Relaxed structures: TaGa2Al

The outermost plane of Al on both faces of a (100) film of TaGa2Al was replaced by Cd, In or Sn. The film has 24 atoms in its cell. They relaxed, at the in-plane lattice that an earlier step gave it.

A (100) film of TaGa2Al, about 11 Å thick ({110} on the underlying tetragonal axes), relaxed in PBEsol:
24
Lattice="8.4993 0 0 0 3.7996 0 0 0 22.4974" pbc="T T F"
Ga 2.211 0 6.438
Ga 6.288 0 6.438
Al 0 1.9 6.387
Ta 4.25 1.9 6.662
Ga 2.102 1.9 8.336
Ga 6.397 1.9 8.336
Ta 0 0 8.357
Al 4.25 0 8.477
Al 0 1.9 10.238
Ga 2.129 0 10.292
Ga 6.37 0 10.292
Ta 4.25 1.9 10.359
Ta 0 0 12.138
Ga 2.12 1.9 12.205
Ga 6.379 1.9 12.205
Al 4.25 0 12.26
Al 0 1.9 14.02
Ta 4.25 1.9 14.141
Ga 2.148 0 14.162
Ga 6.351 0 14.162
Ta 0 0 15.836
Al 4.25 0 16.11
Ga 2.039 1.9 16.06
Ga 6.461 1.9 16.06

A (100) film of TaGa2Al, about 11 Å thick ({110} on the underlying tetragonal axes), relaxed in r2SCAN:
24
Lattice="8.4993 0 0 0 3.7996 0 0 0 22.4974" pbc="T T F"
Ga 2.202 0 6.422
Ga 6.298 0 6.422
Al 0 1.9 6.381
Ta 4.25 1.9 6.63
Ta 0 0 8.349
Ga 2.107 1.9 8.325
Ga 6.392 1.9 8.325
Al 4.25 0 8.46
Al 0 1.9 10.235
Ga 2.131 0 10.289
Ga 6.368 0 10.289
Ta 4.25 1.9 10.356
Ta 0 0 12.141
Ga 2.119 1.9 12.208
Ga 6.381 1.9 12.208
Al 4.25 0 12.263
Al 0 1.9 14.037
Ta 4.25 1.9 14.149
Ga 2.142 0 14.172
Ga 6.357 0 14.172
Ta 0 0 15.868
Al 4.25 0 16.116
Ga 2.048 1.9 16.076
Ga 6.451 1.9 16.076

A (100) film of TaGa2Al, about 11 Å thick ({110} on the underlying tetragonal axes), with Cd for the outermost Al, relaxed in PBEsol:
24
Lattice="8.4993 0 0 0 3.7996 0 0 0 22.7238" pbc="T T F"
Cd 0 1.9 6.248
Ga 2.265 0 6.587
Ga 6.234 0 6.587
Ta 4.25 1.9 6.79
Ta 0 0 8.461
Ga 2.099 1.9 8.45
Ga 6.4 1.9 8.45
Al 4.25 0 8.61
Al 0 1.9 10.321
Ga 2.123 0 10.41
Ga 6.376 0 10.41
Ta 4.25 1.9 10.494
Ta 0 0 12.23
Ga 2.126 1.9 12.314
Ga 6.373 1.9 12.314
Al 4.25 0 12.403
Al 0 1.9 14.114
Ga 2.15 0 14.274
Ga 6.349 0 14.274
Ta 4.25 1.9 14.263
Ta 0 0 15.934
Ga 1.985 1.9 16.137
Ga 6.514 1.9 16.137
Cd 4.25 0 16.476

A (100) film of TaGa2Al, about 11 Å thick ({110} on the underlying tetragonal axes), with Cd for the outermost Al, relaxed in r2SCAN:
24
Lattice="8.4993 0 0 0 3.7996 0 0 0 22.7238" pbc="T T F"
Cd 0 1.9 6.22
Ga 2.267 0 6.577
Ga 6.232 0 6.577
Ta 4.25 1.9 6.761
Ga 2.104 1.9 8.438
Ga 6.395 1.9 8.438
Ta 0 0 8.452
Al 4.25 0 8.597
Al 0 1.9 10.315
Ga 2.124 0 10.408
Ga 6.376 0 10.408
Ta 4.25 1.9 10.49
Ta 0 0 12.234
Ga 2.126 1.9 12.316
Ga 6.373 1.9 12.316
Al 4.25 0 12.409
Al 0 1.9 14.127
Ga 2.145 0 14.286
Ga 6.354 0 14.286
Ta 4.25 1.9 14.272
Ta 0 0 15.962
Ga 1.982 1.9 16.147
Ga 6.517 1.9 16.147
Cd 4.25 0 16.503

A (100) film of TaGa2Al, about 11 Å thick ({110} on the underlying tetragonal axes), with In for the outermost Al, relaxed in PBEsol:
24
Lattice="8.4993 0 0 0 3.7996 0 0 0 22.7238" pbc="T T F"
In 0 1.9 6.154
Ga 2.268 0 6.574
Ga 6.231 0 6.574
Ta 4.25 1.9 6.788
Ga 2.079 1.9 8.443
Ga 6.42 1.9 8.443
Ta 0 0 8.494
Al 4.25 0 8.602
Ga 2.125 0 10.408
Ga 6.374 0 10.408
Al 0 1.9 10.352
Ta 4.25 1.9 10.47
Ta 0 0 12.254
Ga 2.125 1.9 12.316
Ga 6.375 1.9 12.316
Al 4.25 0 12.371
Al 0 1.9 14.122
Ta 4.25 1.9 14.23
Ga 2.171 0 14.28
Ga 6.329 0 14.28
Ta 0 0 15.936
Ga 1.981 1.9 16.15
Ga 6.518 1.9 16.15
In 4.25 0 16.57

A (100) film of TaGa2Al, about 11 Å thick ({110} on the underlying tetragonal axes), with In for the outermost Al, relaxed in r2SCAN:
24
Lattice="8.4993 0 0 0 3.7996 0 0 0 22.7238" pbc="T T F"
In 0 1.9 6.117
Ga 2.263 0 6.563
Ga 6.236 0 6.563
Ta 4.25 1.9 6.76
Ga 2.083 1.9 8.432
Ga 6.417 1.9 8.432
Ta 0 0 8.484
Al 4.25 0 8.588
Al 0 1.9 10.348
Ga 2.126 0 10.406
Ga 6.373 0 10.406
Ta 4.25 1.9 10.466
Ta 0 0 12.258
Ga 2.124 1.9 12.318
Ga 6.376 1.9 12.318
Al 4.25 0 12.376
Al 0 1.9 14.136
Ta 4.25 1.9 14.239
Ga 2.167 0 14.292
Ga 6.332 0 14.292
Ta 0 0 15.964
Ga 1.986 1.9 16.161
Ga 6.513 1.9 16.161
In 4.25 0 16.607

A (100) film of TaGa2Al, about 11 Å thick ({110} on the underlying tetragonal axes), with Sn for the outermost Al, relaxed in PBEsol:
24
Lattice="8.4993 0 0 0 3.7996 0 0 0 22.7238" pbc="T T F"
Sn 0 1.9 6.085
Ga 2.256 0 6.578
Ga 6.244 0 6.578
Ta 4.25 1.9 6.794
Ta 0 0 8.443
Ga 2.089 1.9 8.453
Ga 6.41 1.9 8.453
Al 4.25 0 8.616
Al 0 1.9 10.324
Ga 2.131 0 10.411
Ga 6.368 0 10.411
Ta 4.25 1.9 10.496
Ta 0 0 12.228
Ga 2.118 1.9 12.313
Ga 6.381 1.9 12.313
Al 4.25 0 12.4
Al 0 1.9 14.108
Ga 2.16 0 14.271
Ga 6.339 0 14.271
Ta 4.25 1.9 14.281
Ta 0 0 15.93
Ga 1.994 1.9 16.146
Ga 6.505 1.9 16.146
Sn 4.25 0 16.639

A (100) film of TaGa2Al, about 11 Å thick ({110} on the underlying tetragonal axes), with Sn for the outermost Al, relaxed in r2SCAN:
24
Lattice="8.4993 0 0 0 3.7996 0 0 0 22.7238" pbc="T T F"
Sn 0 1.9 6.042
Ga 2.251 0 6.572
Ga 6.248 0 6.572
Ta 4.25 1.9 6.77
Ta 0 0 8.424
Ga 2.095 1.9 8.444
Ga 6.404 1.9 8.444
Al 4.25 0 8.607
Al 0 1.9 10.312
Ga 2.132 0 10.409
Ga 6.367 0 10.409
Ta 4.25 1.9 10.499
Ta 0 0 12.225
Ga 2.118 1.9 12.315
Ga 6.382 1.9 12.315
Al 4.25 0 12.412
Al 0 1.9 14.116
Ga 2.154 0 14.28
Ga 6.345 0 14.28
Ta 4.25 1.9 14.3
Ta 0 0 15.954
Ga 1.999 1.9 16.152
Ga 6.501 1.9 16.152
Sn 4.25 0 16.682
